Relaxed structures: BaMgPdZn

One point defect at a time was put into BaMgPdZn: Mg-on-Pd antisite; Ba vacancy; Pd interstitial. The perfect cell has 32 atoms. Its lattice was held, and the atoms relaxed.

A neutral Mg-on-Pd antisite in BaMgPdZn (R3m), 32-atom cell, relaxed in r2SCAN:
{"group": "R3m", "cell": {"a": 9.27, "c": 34.214}, "sites": [["Ba", "3a", 0, 0, 0.4993], ["Ba", "3a", 0, 0, 0.9995], ["Ba", "9b", 0.0008, 0.5004, 0.9997], ["Ba", "9b", 0.015, 0.5075, 0.5021], ["Mg", "3a", 0, 0, 0.1022], ["Mg", "3a", 0, 0, 0.2518], ["Mg", "3a", 0, 0, 0.7521], ["Mg", "9b", 0.0006, 0.5003, 0.2551], ["Mg", "9b", 0.1727, 0.3455, 0.0861], ["Pd", "3a", 0, 0, 0.5909], ["Pd", "9b", 0.0002, 0.5001, 0.5931], ["Pd", "9b", 0.1684, 0.3368, 0.425], ["Zn", "3a", 0, 0, 0.403], ["Zn", "3a", 0, 0, 0.9058], ["Zn", "9b", 0.0014, 0.5007, 0.4053], ["Zn", "9b", 0.1671, 0.3342, 0.2378]]}

A neutral Mg-on-Pd antisite in BaMgPdZn (R3m), 32-atom cell, relaxed in PBEsol:
{"group": "R3m", "cell": {"a": 9.206, "c": 33.395}, "sites": [["Ba", "3a", 0, 0, 0.5009], ["Ba", "3a", 0, 0, 0.9992], ["Ba", "9b", 0.0017, 0.5009, 0.4994], ["Ba", "9b", 0.0186, 0.5093, 0.002], ["Mg", "3a", 0, 0, 0.2519], ["Mg", "3a", 0, 0, 0.6054], ["Mg", "3a", 0, 0, 0.7506], ["Mg", "9b", 0.0005, 0.5003, 0.7558], ["Mg", "9b", 0.1722, 0.3444, 0.5861], ["Pd", "3a", 0, 0, 0.0912], ["Pd", "9b", 0.1667, 0.3334, 0.4269], ["Pd", "9b", 0.1683, 0.3366, 0.9252], ["Zn", "3a", 0, 0, 0.406], ["Zn", "3a", 0, 0, 0.9023], ["Zn", "9b", 0.0018, 0.5009, 0.9046], ["Zn", "9b", 0.1671, 0.3342, 0.7366]]}

A neutral Ba vacancy in BaMgPdZn (R3m), 32-atom cell, relaxed in r2SCAN:
{"group": "R3m", "cell": {"a": 9.27, "c": 34.214}, "sites": [["Ba", "3a", 0, 0, 0.501], ["Ba", "9b", 0.0021, 0.501, 0.9996], ["Ba", "9b", 0.1667, 0.3335, 0.8334], ["Mg", "3a", 0, 0, 0.2532], ["Mg", "3a", 0, 0, 0.753], ["Mg", "9b", 0.0014, 0.5007, 0.7544], ["Mg", "9b", 0.1667, 0.3334, 0.5882], ["Pd", "3a", 0, 0, 0.0938], ["Pd", "3a", 0, 0, 0.5949], ["Pd", "9b", 0.0005, 0.5002, 0.0912], ["Pd", "9b", 0.1684, 0.3368, 0.9228], ["Zn", "3a", 0, 0, 0.4042], ["Zn", "3a", 0, 0, 0.918], ["Zn", "9b", 0.167, 0.334, 0.2375], ["Zn", "9b", 0.1679, 0.3358, 0.7394]]}

A neutral Ba vacancy in BaMgPdZn (R3m), 32-atom cell, relaxed in PBEsol:
{"group": "R3m", "cell": {"a": 9.206, "c": 33.395}, "sites": [["Ba", "3a", 0, 0, 0.0009], ["Ba", "9b", 0.0014, 0.5007, 0.9999], ["Ba", "9b", 0.0025, 0.5013, 0.4995], ["Mg", "3a", 0, 0, 0.2524], ["Mg", "3a", 0, 0, 0.7534], ["Mg", "9b", 0.0002, 0.5001, 0.7551], ["Mg", "9b", 0.0012, 0.5006, 0.2552], ["Pd", "3a", 0, 0, 0.0951], ["Pd", "3a", 0, 0, 0.5937], ["Pd", "9b", 0.0005, 0.5003, 0.5917], ["Pd", "9b", 0.1683, 0.3367, 0.4234], ["Zn", "3a", 0, 0, 0.4187], ["Zn", "3a", 0, 0, 0.9036], ["Zn", "9b", 0.167, 0.334, 0.7367], ["Zn", "9b", 0.1686, 0.3371, 0.2382]]}

A neutral Pd interstitial in BaMgPdZn (R3m), 32-atom cell, relaxed in r2SCAN:
{"group": "R3m", "cell": {"a": 9.27, "c": 34.214}, "sites": [["Ba", "3a", 0, 0, 0.4961], ["Ba", "3a", 0, 0, 0.9977], ["Ba", "9b", 0.0028, 0.5014, 0.4978], ["Ba", "9b", 0.1783, 0.3565, 0.3341], ["Mg", "3a", 0, 0, 0.2835], ["Mg", "3a", 0, 0, 0.7538], ["Mg", "9b", 0.0032, 0.5016, 0.2516], ["Mg", "9b", 0.1674, 0.3347, 0.0848], ["Pd", "3a", 0, 0, 0.0887], ["Pd", "3a", 0, 0, 0.2117], ["Pd", "3a", 0, 0, 0.5886], ["Pd", "9b", 0.0013, 0.5006, 0.0914], ["Pd", "9b", 0.1676, 0.3352, 0.9245], ["Zn", "3a", 0, 0, 0.3977], ["Zn", "3a", 0, 0, 0.904], ["Zn", "9b", 0.0213, 0.5107, 0.9025], ["Zn", "9b", 0.1674, 0.3348, 0.7365]]}

A neutral Pd interstitial in BaMgPdZn (R3m), 32-atom cell, relaxed in PBEsol:
{"group": "R3m", "cell": {"a": 9.206, "c": 33.395}, "sites": [["Ba", "3a", 0, 0, 0.4981], ["Ba", "3a", 0, 0, 0.9949], ["Ba", "9b", 0.0011, 0.5005, 0.998], ["Ba", "9b", 0.1812, 0.3624, 0.8338], ["Mg", "3a", 0, 0, 0.2549], ["Mg", "3a", 0, 0, 0.7878], ["Mg", "9b", 0.0017, 0.5009, 0.7516], ["Mg", "9b", 0.1679, 0.3358, 0.5843], ["Pd", "3a", 0, 0, 0.0881], ["Pd", "3a", 0, 0, 0.5901], ["Pd", "3a", 0, 0, 0.7136], ["Pd", "9b", 0.0011, 0.5005, 0.5914], ["Pd", "9b", 0.1688, 0.3377, 0.4249], ["Zn", "3a", 0, 0, 0.4035], ["Zn", "3a", 0, 0, 0.8939], ["Zn", "9b", 0.0194, 0.5097, 0.4023], ["Zn", "9b", 0.1673, 0.3347, 0.236]]}
